Relaxed structures: Au2InGaO4

A uniaxial stress strained Au2InGaO4 along [001]. Positive strain is tensile. Indices refer to the conventional cell of the ordered crystal (C2/m). On the hexagonal axes of the simpler crystal in which Ga and In aren't told apart, [001] is of the type <10-10>. The atoms and the rest of the lattice relaxed, so that the only stress is the imposed one.

Au2InGaO4 (C2/m), -1% uniaxial strain along [001], relaxed in r2SCAN (our DFT code):
{"group": "C2/m", "cell": {"a": 12.462, "b": 3.162, "c": 5.44, "beta": 97.69}, "sites": [["Au", "4i", 0.2486, 0, 0.2387], ["Ga", "2b", 0, 0.5, 0], ["In", "2c", 0, 0, 0.5], ["O", "4i", 0.0816, 0, 0.1733], ["O", "4i", 0.0834, 0.5, 0.7156]]}

Au2InGaO4 (C2/m), -1% uniaxial strain along [001], relaxed in PBEsol (VASP):
{"group": "C2/m", "cell": {"a": 12.439, "b": 3.156, "c": 5.436, "beta": 97.72}, "sites": [["Au", "4i", 0.2485, 0, 0.2378], ["Ga", "2b", 0, 0.5, 0], ["In", "2c", 0, 0, 0.5], ["O", "4i", 0.0822, 0, 0.1736], ["O", "4i", 0.0845, 0.5, 0.7157]]}

Au2InGaO4 (C2/m), -2% uniaxial strain along [001], relaxed in r2SCAN (our DFT code):
{"group": "C2/m", "cell": {"a": 12.48, "b": 3.174, "c": 5.385, "beta": 97.53}, "sites": [["Au", "4i", 0.2486, 0, 0.2394], ["Ga", "2b", 0, 0.5, 0], ["In", "2c", 0, 0, 0.5], ["O", "4i", 0.0819, 0, 0.1726], ["O", "4i", 0.0835, 0.5, 0.7148]]}

Au2InGaO4 (C2/m), -2% uniaxial strain along [001], relaxed in PBEsol (VASP):
{"group": "C2/m", "cell": {"a": 12.458, "b": 3.168, "c": 5.381, "beta": 97.58}, "sites": [["Au", "4i", 0.2485, 0, 0.2386], ["Ga", "2b", 0, 0.5, 0], ["In", "2c", 0, 0, 0.5], ["O", "4i", 0.0825, 0, 0.1728], ["O", "4i", 0.0847, 0.5, 0.7149]]}

Au2InGaO4 (C2/m), -3% uniaxial strain along [001], relaxed in r2SCAN (our DFT code):
{"group": "C2/m", "cell": {"a": 12.499, "b": 3.187, "c": 5.33, "beta": 97.39}, "sites": [["Au", "4i", 0.2487, 0, 0.2401], ["Ga", "2b", 0, 0.5, 0], ["In", "2c", 0, 0, 0.5], ["O", "4i", 0.0822, 0, 0.1717], ["O", "4i", 0.0837, 0.5, 0.7139]]}

Au2InGaO4 (C2/m), -3% uniaxial strain along [001], relaxed in PBEsol (VASP):
{"group": "C2/m", "cell": {"a": 12.478, "b": 3.181, "c": 5.326, "beta": 97.44}, "sites": [["Au", "4i", 0.2486, 0, 0.2393], ["Ga", "2b", 0, 0.5, 0], ["In", "2c", 0, 0, 0.5], ["O", "4i", 0.0828, 0, 0.1718], ["O", "4i", 0.0848, 0.5, 0.7139]]}

Au2InGaO4 (C2/m), -3% uniaxial strain along [001], other dimensions held, relaxed in r2SCAN (our DFT code):
{"group": "C2/m", "cell": {"a": 12.437, "b": 3.151, "c": 5.33, "beta": 97.62}, "sites": [["Au", "4i", 0.2485, 0, 0.2405], ["Ga", "2b", 0, 0.5, 0], ["In", "2c", 0, 0, 0.5], ["O", "4i", 0.0821, 0, 0.1724], ["O", "4i", 0.084, 0.5, 0.715]]}

Au2InGaO4 (C2/m), -3% uniaxial strain along [001], other dimensions held, relaxed in PBEsol (VASP):
{"group": "C2/m", "cell": {"a": 12.413, "b": 3.144, "c": 5.326, "beta": 97.64}, "sites": [["Au", "4i", 0.2484, 0, 0.2399], ["Ga", "2b", 0, 0.5, 0], ["In", "2c", 0, 0, 0.5], ["O", "4i", 0.0827, 0, 0.1724], ["O", "4i", 0.0851, 0.5, 0.7149]]}
